Relaxed structures: SnMoS4

Sheets with different numbers of (100) layers were taken from layered SnMoS4, stacked as in the bulk. Indices refer to the conventional cell of the ordered crystal (Cm). Each sheet stands free in vacuum, and its atoms and in-plane lattice relaxed.

A sheet of SnMoS4 (Cm), 1 layer, relaxed in PBE+D3(BJ) (GPAW):
6
Lattice="6.2206 0 0 0 3.2979 0 0 0 16.1124" pbc="T T F"
S 1.863 0 6.473
S 5.354 1.649 6.501
Mo 0.031 0 8.042
Sn 3.159 1.649 8.042
S 1.863 0 9.611
S 5.354 1.649 9.584

A sheet of SnMoS4 (Cm), 2 layers, relaxed in PBE+D3(BJ) (GPAW):
12
Lattice="6.2006 0 0 0 3.3279 0 0 0 21.7146" pbc="T T F"
S 1.847 0 6.415
S 5.37 1.664 6.462
Sn 3.142 1.664 7.943
Mo 0.03 0 8.019
S 1.875 0 9.546
S 5.33 1.664 9.529
S 0.167 0 12.146
S 2.937 1.664 12.148
Mo 1.066 1.664 13.623
Sn 4.158 0 13.798
S 0.195 0 15.201
S 2.839 1.664 15.292
